Crystal record: Fe4Co3Ni (Im-3m)

The starting structure is that of CoFe (Pm-3m), with 1/4 of the Co replaced by Ni in one ordered arrangement.

How was it computed?
Structure relaxed by PBEsol in our DFT code. Also run on that structure: LDA (VASP). Relaxed separately: the machine-learned potential PET-OMat-S and r2SCAN+rVV10 (our DFT code).

Computing times, on virtual CPUs of a shared Intel Xeon (Granite Rapids) server
Method | k-points | One run
PBEsol (our DFT code) | 9×9×9 | 2.3 min on 1 CPU
LDA (VASP) | 9×9×9 | not given
r2SCAN+rVV10 (our DFT code) | 9×9×9 | 2 min on 2 CPUs
PET-OMat-S | n/a | under 1 s on 1 CPU
One run is the wall time to compute the 8-atom cell from scratch, at fixed geometry with those k-points, plus any analysis of its bands, orbitals and charges, which differs between methods.

The density of states is a broadened average over interpolated bands, and can be 20% or more from the value at the Fermi level itself. The spins were started parallel, and another order may lie lower.

Where are the atoms?
Cubic, Im-3m (No. 229), with a = 5.600 Å
Fe 8c (1/4, 1/4, 1/4)
Co 6b (0, 0, 1/2)
Ni 2a (0, 0, 0)

What does the calculation predict?
Property | PBEsol | PET-OMat-S | r2SCAN+rVV10 | LDA
Formation energy (eV/atom) | 0.012 | −0.017 | n/a | n/a
Spin moment per atom (μB) | 2.07 | n/a | 2.29 | 2.03
Volume per atom (Å³) | 10.98 | 11.47 | 11.32 | n/a
Bulk modulus (GPa) | 221 | 167 | n/a | n/a
Density of states at E_F (states/eV per atom) | 1.07 | n/a | 0.79 | 1.21
Shear modulus (GPa) | 65 | 44 | n/a | n/a
Highest phonon at Γ (cm⁻¹) | 313 | 284 | n/a | n/a

It has no band gap in PBEsol.

What is known of its stability?
At 0 K, PBEsol finds it unstable, with imaginary vibration at the zone centre (down to 58i cm⁻¹).